Crystal record: NaLi3Te2 (Pn-3m)

This crystal was derived from Li2Te (Fm-3m) by replacing 25% of the Li by Na in an ordered pattern.

Method
Quantum ESPRESSO relaxed the cell in PBEsol, with GBRV 1.5 ultrasoft PBEsol pseudopotentials, cutoffs of 40 Ry for the orbitals and 320 Ry for the density, and Gaussian smearing of 0.02 eV. A copy was also relaxed with the machine-learned potential PET-OMAD-S.

Computing times, on virtual CPUs of a shared Intel Xeon server
Method | k-points | One run
PBEsol (Quantum ESPRESSO) | 4×4×4 | 2.2 min on 1 CPU
PET-OMAD-S | n/a | under 1 s on 1 CPU
One run is the wall time to compute the 12-atom cell from scratch, at fixed geometry with those k-points, plus any analysis of its bands, orbitals and charges, which differs between methods.

Spin-orbit coupling is left out of the properties listed below, though the crystal holds Te. The thermal expansion is from quasi-harmonic theory to first order, for the perfect crystal. Against 85 measured crystals, PBEsol's mean coefficient was typically 8% off in insulators and 12% in metals, mostly too low, and one time in ten a quarter off or more. The phonons were computed in supercells, with k-meshes of their own. The learned potential's expansion is only a rough guide: typically 10% off PBEsol's, and at times a third or more.

Structure
The crystal is cubic, Pn-3m (No. 224, origin choice 1), with a = 6.707 Å. Its sites are Na 2a (0, 0, 0); Li 6d (0, 0, 1/2); Te 4b (1/4, 1/4, 1/4).

Stability
At 0 K, PBEsol finds no imaginary vibration at the zone centre. Its PBEsol energy of mixing from Li2Te and Na2Te in the Fm-3m structure is +48 meV/atom.

Properties
Property | Method and value
Band gap (eV) | PBEsol gives 2.50
Formation energy (eV/atom) | PBEsol gives −0.944, PET-OMAD-S gives −0.953
Volume per atom (Å³) | PBEsol gives 25.14, PET-OMAD-S gives 25.21
Mean linear thermal expansion coefficient at 300 K (10⁻⁶/K) | PBEsol gives 26.0, PET-OMAD-S gives 23.2

In PBEsol the gap is direct in this ordered cell; the valence edge is mainly Te p; the conduction edge is mainly Li p and Te s.